Crystal record: FeGa (Pm-3m)

FeGa was built from RuGa (Pm-3m) by replacing Ru by Fe.

Method
PBEsol: plane-wave DFT (VASP), gave the structure
MACE-MPA-0: machine-learned potential, relaxed for itself
r2SCAN: meta-GGA DFT (VASP), relaxed for itself
LDA: plane-wave DFT (GPAW), relaxed for itself

Computing times, on virtual CPUs of a shared Intel Xeon server
Method | k-points | One run
PBEsol (VASP) | 13×13×13 | not given
LDA (GPAW) | 13×13×13 | 30 s on 2 CPUs
r2SCAN (VASP) | 13×13×13 | not given
MACE-MPA-0 | n/a | under 1 s on 1 CPU
One run is the wall time to compute the 2-atom cell from scratch, at fixed geometry with those k-points, plus any analysis of its bands, orbitals and charges, which differs between methods.

The density of states is a broadened average over interpolated bands, and can be 20% or more from the value at the Fermi level itself. Bulk FeGa was computed with parallel spins. At its relaxed geometry under PBEsol, the lower of two antiparallel starts ends about 40 meV per magnetic atom higher, and no other order was tried.

Structure
{"space_group": "Pm-3m (No. 221)", "abc_angstrom": [2.854, 2.854, 2.854], "angles": [90, 90, 90], "sites": [["Ga", "1a", 0, 0, 0], ["Fe", "1b", 0.5, 0.5, 0.5]]}

Stability
At 0 K, PBEsol finds no imaginary vibration at the zone centre, though r2SCAN finds it unstable against strain.

Properties
Property | PBEsol | MACE-MPA-0 | r2SCAN | LDA
Formation energy (eV/atom) | −0.143 | −0.057 | n/a | −0.186
Spin moment per atom (μB) | 0.34 | n/a | 1.12 | 0.31
Volume per atom (Å³) | 11.63 | 12.49 | n/a | 11.40
Bulk modulus (GPa) | 201 | 113 | n/a | n/a
Density of states at E_F (states/eV per atom) | 1.16 | n/a | 0.99 | 1.14
Shear modulus (GPa) | 91 | 30 | n/a | n/a
Debye temperature from elasticity (K) | 469 | 276 | n/a | n/a
Highest phonon at Γ (cm⁻¹) | 266 | 224 | n/a | 271

It has no band gap in PBEsol, and the states at the Fermi level are mainly Fe d.